Relaxed structures: AuCoO2

Films of AuCoO2 with (11-20) faces were cut to different thicknesses. Each has the bulk's composition, and bare surfaces. Indices refer to the conventional cell of the ordered crystal (R-3m). The in-plane lattice was held at the bulk's, and all atoms relaxed.

The (11-20) surface of AuCoO2 (R-3m), 4.3 Å film, spin-polarized, relaxed in r2SCAN:
12
Lattice="6.309 -0.0094 0 -1.3104 4.8188 0 0 0 15.8624" pbc="T T F"
Au 3.155 -0.005 6.488
O 5.103 0.652 6.522
Co -0.655 2.409 6.528
O -0.105 4.157 6.522
Co 0 0 7.931
O 0.611 1.769 7.931
Au 2.499 2.405 7.931
O 4.387 3.041 7.931
O 5.103 0.652 9.341
Co -0.655 2.409 9.335
O -0.105 4.157 9.341
Au 3.155 -0.005 9.374

The (11-20) surface of AuCoO2 (R-3m), 4.3 Å film, spin-polarized, relaxed in PBEsol (doubtful):
12
Lattice="6.299 0.0004 0 -1.3008 4.7837 0 0 0 15.8624" pbc="T T F"
Au 3.149 0 6.522
O 5.095 0.663 6.548
O -0.097 4.122 6.548
Co -0.65 2.392 6.577
Co 0 0 7.931
O 0.598 1.768 7.931
Au 2.499 2.392 7.931
O 4.4 3.016 7.931
Au 3.149 0 9.34
O 5.095 0.663 9.314
Co -0.65 2.392 9.286
O -0.097 4.122 9.314

The (11-20) surface of AuCoO2 (R-3m), 4.3 Å film, spin-polarized, relaxed in r2SCAN+rVV10:
12
Lattice="6.2937 -0.0062 0 -1.3048 4.7982 0 0 0 15.8624" pbc="T T F"
Au 3.147 -0.003 6.498
O 5.092 0.644 6.523
Co -0.652 2.399 6.525
O -0.104 4.148 6.523
Co 0 0 7.931
O 0.61 1.766 7.931
Au 2.494 2.396 7.931
O 4.379 3.026 7.931
O 5.092 0.644 9.339
Co -0.652 2.399 9.338
O -0.104 4.148 9.339
Au 3.147 -0.003 9.365

The (11-20) surface of AuCoO2 (R-3m), 7.2 Å film, spin-polarized, relaxed in r2SCAN:
20
Lattice="6.309 -0.0094 0 -1.3104 4.8188 0 0 0 18.7248" pbc="T T F"
Au 3.155 -0.005 6.477
O 5.105 0.643 6.501
Co -0.655 2.409 6.516
O -0.107 4.167 6.501
Co 0 0 7.899
Au 2.499 2.405 7.904
O 0.542 1.815 7.977
O 4.456 2.995 7.977
Au 3.155 -0.005 9.362
O 5.182 0.553 9.362
Co -0.655 2.409 9.362
O -0.184 4.257 9.362
O 0.542 1.815 10.747
O 4.456 2.995 10.747
Co 0 0 10.825
Au 2.499 2.405 10.821
Au 3.155 -0.005 12.248
O 5.105 0.643 12.223
Co -0.655 2.409 12.209
O -0.107 4.167 12.223

The (11-20) surface of AuCoO2 (R-3m), 7.2 Å film, spin-polarized, relaxed in PBEsol (doubtful):
20
Lattice="6.299 0.0004 0 -1.3008 4.7837 0 0 0 18.7248" pbc="T T F"
O 5.089 0.666 6.543
O -0.09 4.118 6.543
Au 3.149 0 6.553
Co -0.65 2.392 6.596
Co 0 0 7.898
Au 2.499 2.392 7.923
O 0.534 1.804 7.973
O 4.464 2.98 7.973
Au 3.149 0 9.362
O 5.187 0.555 9.362
Co -0.65 2.392 9.362
O -0.189 4.229 9.362
Co 0 0 10.827
O 0.534 1.804 10.752
Au 2.499 2.392 10.801
O 4.464 2.98 10.752
Co -0.65 2.392 12.128
Au 3.149 0 12.172
O 5.089 0.666 12.182
O -0.09 4.118 12.182

The (11-20) surface of AuCoO2 (R-3m), 7.2 Å film, spin-polarized, relaxed in r2SCAN+rVV10:
20
Lattice="6.2937 -0.0062 0 -1.3048 4.7982 0 0 0 18.7248" pbc="T T F"
Au 3.147 -0.003 6.493
O 5.094 0.635 6.509
Co -0.652 2.399 6.515
O -0.105 4.157 6.509
Co 0 0 7.903
Au 2.494 2.396 7.913
O 0.542 1.81 7.98
O 4.447 2.982 7.98
Au 3.147 -0.003 9.362
O 5.168 0.551 9.362
Co -0.652 2.399 9.362
O -0.179 4.241 9.362
O 0.542 1.81 10.745
O 4.447 2.982 10.745
Co 0 0 10.822
Au 2.494 2.396 10.812
Au 3.147 -0.003 12.231
O 5.094 0.635 12.216
Co -0.652 2.399 12.21
O -0.105 4.157 12.216

The (11-20) surface of AuCoO2 (R-3m), 10.0 Å film, spin-polarized, relaxed in r2SCAN:
28
Lattice="6.309 -0.0094 0 -1.3104 4.8188 0 0 0 21.5872" pbc="T T F"
Au 3.155 -0.005 6.467
O 5.104 0.644 6.489
Co -0.655 2.409 6.513
O -0.106 4.165 6.489
Co 0 0 7.885
Au 2.499 2.405 7.903
O 0.543 1.814 7.975
O 4.455 2.995 7.975
O 5.181 0.549 9.348
O -0.182 4.26 9.348
Au 3.155 -0.005 9.355
Co -0.655 2.409 9.363
Co 0 0 10.794
O 0.477 1.855 10.794
Au 2.499 2.405 10.794
O 4.521 2.955 10.794
Au 3.155 -0.005 12.233
O 5.181 0.549 12.239
Co -0.655 2.409 12.224
O -0.182 4.26 12.239
O 0.543 1.814 13.612
O 4.455 2.995 13.612
Co 0 0 13.703
Au 2.499 2.405 13.684
Au 3.155 -0.005 15.121
O 5.104 0.644 15.098
Co -0.655 2.409 15.074
O -0.106 4.165 15.098

The (11-20) surface of AuCoO2 (R-3m), 10.0 Å film, spin-polarized, relaxed in PBEsol (doubtful):
28
Lattice="6.299 0.0004 0 -1.3008 4.7837 0 0 0 21.5872" pbc="T T F"
O 5.086 0.665 6.543
O -0.088 4.12 6.543
Au 3.149 0 6.56
Co -0.65 2.392 6.606
Co 0 0 7.888
Au 2.499 2.392 7.936
O 0.538 1.802 7.977
O 4.461 2.982 7.977
Au 3.149 0 9.382
O 5.183 0.552 9.355
Co -0.65 2.392 9.36
O -0.185 4.232 9.355
Co 0 0 10.794
O 0.466 1.843 10.794
Au 2.499 2.392 10.794
O 4.532 2.941 10.794
Au 3.149 0 12.205
O 5.183 0.552 12.232
Co -0.65 2.392 12.228
O -0.185 4.232 12.232
O 0.538 1.802 13.61
O 4.461 2.982 13.61
Co 0 0 13.699
Au 2.499 2.392 13.651
Au 3.149 0 15.028
O 5.086 0.665 15.044
Co -0.65 2.392 14.981
O -0.088 4.12 15.044

The (11-20) surface of AuCoO2 (R-3m), 10.0 Å film, spin-polarized, relaxed in r2SCAN+rVV10:
28
Lattice="6.2937 -0.0062 0 -1.3048 4.7982 0 0 0 21.5872" pbc="T T F"
Au 3.147 -0.003 6.49
O 5.093 0.636 6.501
Co -0.652 2.399 6.516
O -0.104 4.156 6.501
Co 0 0 7.893
Au 2.494 2.396 7.916
O 0.543 1.809 7.983
O 4.446 2.983 7.983
Au 3.147 -0.003 9.362
O 5.166 0.548 9.353
Co -0.652 2.399 9.366
O -0.177 4.244 9.353
Co 0 0 10.794
O 0.479 1.848 10.794
Au 2.494 2.396 10.794
O 4.509 2.944 10.794
Au 3.147 -0.003 12.225
O 5.166 0.548 12.234
Co -0.652 2.399 12.221
O -0.177 4.244 12.234
O 0.543 1.809 13.604
O 4.446 2.983 13.604
Co 0 0 13.695
Au 2.494 2.396 13.671
Au 3.147 -0.003 15.097
O 5.093 0.636 15.086
Co -0.652 2.399 15.071
O -0.104 4.156 15.086

The (11-20) surface of AuCoO2 (R-3m), 12.9 Å film, spin-polarized, relaxed in r2SCAN:
36
Lattice="6.309 -0.0094 0 -1.3104 4.8188 0 0 0 24.4496" pbc="T T F"
Au 3.155 -0.005 6.456
O 5.104 0.642 6.479
Co -0.655 2.409 6.502
O -0.106 4.167 6.479
Co 0 0 7.874
Au 2.499 2.405 7.896
O 0.543 1.815 7.966
O 4.455 2.994 7.966
Au 3.155 -0.005 9.344
O 5.18 0.549 9.337
O -0.181 4.26 9.337
Co -0.655 2.409 9.354
Co 0 0 10.778
O 0.477 1.854 10.788
Au 2.499 2.405 10.787
O 4.521 2.955 10.788
Au 3.155 -0.005 12.225
O 5.179 0.545 12.225
Co -0.655 2.409 12.225
O -0.18 4.264 12.225
Co 0 0 13.671
O 0.477 1.854 13.662
Au 2.499 2.405 13.663
O 4.521 2.955 13.662
Au 3.155 -0.005 15.106
O 5.18 0.549 15.112
Co -0.655 2.409 15.096
O -0.181 4.26 15.112
O 0.543 1.815 16.484
O 4.455 2.994 16.484
Co 0 0 16.576
Au 2.499 2.405 16.554
Co -0.655 2.409 17.948
Au 3.155 -0.005 17.993
O 5.104 0.642 17.97
O -0.106 4.167 17.97

The (11-20) surface of AuCoO2 (R-3m), 12.9 Å film, spin-polarized, relaxed in PBEsol (doubtful):
36
Lattice="6.299 0.0004 0 -1.3008 4.7837 0 0 0 24.4496" pbc="T T F"
O 5.086 0.664 6.542
O -0.088 4.12 6.542
Au 3.149 0 6.561
Co -0.65 2.392 6.605
Co 0 0 7.886
Au 2.499 2.392 7.94
O 0.537 1.804 7.977
O 4.462 2.981 7.977
Au 3.149 0 9.388
O 5.182 0.552 9.353
Co -0.65 2.392 9.36
O -0.183 4.232 9.353
Co 0 0 10.785
O 0.469 1.842 10.793
Au 2.499 2.392 10.803
O 4.529 2.942 10.793
Au 3.149 0 12.225
O 5.179 0.551 12.225
Co -0.65 2.392 12.225
O -0.181 4.233 12.225
Au 2.499 2.392 13.647
Co 0 0 13.665
O 0.469 1.842 13.656
O 4.529 2.942 13.656
Au 3.149 0 15.062
O 5.182 0.552 15.096
Co -0.65 2.392 15.09
O -0.183 4.232 15.096
O 0.537 1.804 16.472
Au 2.499 2.392 16.509
O 4.462 2.981 16.472
Co 0 0 16.564
Co -0.65 2.392 17.845
Au 3.149 0 17.889
O 5.086 0.664 17.908
O -0.088 4.12 17.908

The (11-20) surface of AuCoO2 (R-3m), 12.9 Å film, spin-polarized, relaxed in r2SCAN+rVV10:
36
Lattice="6.2937 -0.0062 0 -1.3048 4.7982 0 0 0 24.4496" pbc="T T F"
Au 3.147 -0.003 6.486
O 5.093 0.634 6.497
Co -0.652 2.399 6.511
O -0.104 4.158 6.497
Co 0 0 7.887
Au 2.494 2.396 7.915
O 0.544 1.81 7.979
O 4.445 2.982 7.979
O 5.165 0.548 9.348
O -0.176 4.244 9.348
Au 3.147 -0.003 9.358
Co -0.652 2.399 9.362
Co 0 0 10.783
O 0.48 1.848 10.792
Au 2.494 2.396 10.792
O 4.509 2.944 10.792
Au 3.147 -0.003 12.225
O 5.164 0.545 12.225
Co -0.652 2.399 12.225
O -0.175 4.247 12.225
Co 0 0 13.667
O 0.48 1.848 13.657
Au 2.494 2.396 13.657
O 4.509 2.944 13.657
Au 3.147 -0.003 15.092
O 5.165 0.548 15.102
Co -0.652 2.399 15.087
O -0.176 4.244 15.102
O 0.544 1.81 16.471
Au 2.494 2.396 16.535
O 4.445 2.982 16.471
Co 0 0 16.563
Co -0.652 2.399 17.939
Au 3.147 -0.003 17.963
O 5.093 0.634 17.953
O -0.104 4.158 17.953
